Relaxed structures: Cd2SeTe

Biaxial strain was applied to Cd2SeTe in the (0001) plane. Positive strain is tensile. Indices refer to the conventional cell of the ordered crystal (R3m). On the cubic axes of the simpler crystal in which Se and Te aren't told apart, (0001) is of the type {111}. The atoms and the rest of the lattice relaxed, so that the only stress is the imposed one.

Cd2SeTe (R3m), +1% biaxial strain in the (0001) plane, relaxed in PBEsol (VASP):
{"group": "R3m", "cell": {"a": 4.495, "c": 21.61}, "sites": [["Cd", "3a", 0, 0, 0.0056], ["Cd", "3a", 0, 0, 0.4955], ["Se", "3a", 0, 0, 0.3734], ["Te", "3a", 0, 0, 0.8754]]}

Cd2SeTe (R3m), +2% biaxial strain in the (0001) plane, relaxed in PBEsol (VASP):
{"group": "R3m", "cell": {"a": 4.54, "c": 21.428}, "sites": [["Cd", "3a", 0, 0, 0.5039], ["Cd", "3a", 0, 0, 0.9938], ["Se", "3a", 0, 0, 0.6271], ["Te", "3a", 0, 0, 0.1252]]}

Cd2SeTe (R3m), +3% biaxial strain in the (0001) plane, relaxed in PBEsol (VASP):
{"group": "R3m", "cell": {"a": 4.584, "c": 21.248}, "sites": [["Cd", "3a", 0, 0, 0.0067], ["Cd", "3a", 0, 0, 0.4967], ["Se", "3a", 0, 0, 0.3724], ["Te", "3a", 0, 0, 0.8742]]}

Cd2SeTe (R3m), +3% biaxial strain in the (0001) plane, other dimensions held, relaxed in PBEsol (VASP):
{"group": "R3m", "cell": {"a": 4.584, "c": 21.801}, "sites": [["Cd", "3a", 0, 0, 0.0056], ["Cd", "3a", 0, 0, 0.4959], ["Se", "3a", 0, 0, 0.3736], ["Te", "3a", 0, 0, 0.8749]]}
